Crystal record: Ru2Cu7Al3 (I-4m2)

Ru2Cu7Al3 was modelled from Ni2Cu7Al3 (I-4m2; itself made from Cu3Al by substitution) by replacing Ni by Ru.

How was it computed?
We optimised the atoms and lattice with plane-wave r2SCAN in VASP, keeping the symmetry. For comparison we relaxed it with PBEsol (VASP) and the machine-learned potential SevenNet-0.

Computing times, on virtual CPUs of a shared Intel Xeon server
Method | k-points | One run
r2SCAN (VASP) | 9×9×9 | 13 min on 16 CPUs
PBEsol (VASP) | 9×9×9 | 2.8 min on 16 CPUs
SevenNet-0 | n/a | under 1 s on 1 CPU
One run is the wall time to compute the 12-atom cell from scratch, at fixed geometry with those k-points, plus any analysis of its bands, orbitals and charges, which differs between methods.

r2SCAN tends to overstate a metal's moments. The density of states is a broadened average over interpolated bands, and can be 20% or more from the value at the Fermi level itself. The spins were started parallel, and another order may lie lower.

Where are the atoms?
The crystal is tetragonal (I-4m2). Its primitive cell in extended XYZ format, in Å:
12
Lattice="0 -3.6859 0 -3.6859 0 0 1.8429 -1.8429 -11.0157" pbc="T T T"
Al 0 -3.686 -7.33
Al 0 0 0
Al -1.843 -1.843 -3.686
Ru -1.843 -1.843 0
Ru -1.843 -3.686 -5.508
Cu 0 -1.843 -9.136
Cu -1.843 -3.686 -1.943
Cu 0 -3.686 -3.681
Cu 0 -1.843 -1.879
Cu 0 -1.843 -5.508
Cu -1.843 -1.843 -7.334
Cu -1.843 -3.686 -9.073

What does the calculation predict?
Formation energy (eV/atom): r2SCAN gives −0.182, PBEsol gives −0.162, SevenNet-0 gives −0.175
Spin moment per atom (μB): r2SCAN gives 0.09, PBEsol gives 0.02
Volume per atom (Å³): r2SCAN gives 12.47, PBEsol gives 12.34, SevenNet-0 gives 12.82
Bulk modulus (GPa): SevenNet-0 gives 135
Density of states within 0.4 eV of E_F (states/eV per atom): r2SCAN gives 0.38, PBEsol gives 0.46

It has no band gap in r2SCAN, and the states at the Fermi level are mainly Ru d and Cu d.

What is known of its stability?
At 0 K, SevenNet-0 finds no imaginary vibration in a supercell of 48 atoms.